Relaxed structures: K4PCl

In K4PCl, one P atom in 4 was replaced by C or S. All runs used one cell of 24 atoms, in which the atoms and the lattice relaxed.

C substituting for P in K4PCl (R-3m), 1 in 4, relaxed in PBEsol:
{"group": "R-3m", "cell": {"a": 10.887, "c": 25.453}, "sites": [["C", "3a", 0, 0, 0], ["Cl", "3b", 0, 0, 0.5], ["Cl", "9d", 0, 0.5, 0.5], ["K", "6c", 0, 0, 0.1108], ["K", "6c", 0, 0, 0.3652], ["K", "18h", 0.0056, 0.5028, 0.6378], ["K", "18h", 0.006, 0.503, 0.8801], ["P", "9e", 0, 0.5, 0]]}

S substituting for P in K4PCl (R-3m), 1 in 4, relaxed in PBEsol:
{"group": "R-3m", "cell": {"a": 10.933, "c": 25.94}, "sites": [["Cl", "3b", 0, 0, 0.5], ["Cl", "9d", 0, 0.5, 0.5], ["K", "6c", 0, 0, 0.1169], ["K", "6c", 0, 0, 0.365], ["K", "18h", 0.0025, 0.5013, 0.1182], ["K", "18h", 0.0032, 0.5016, 0.3639], ["P", "9e", 0, 0.5, 0], ["S", "3a", 0, 0, 0]]}
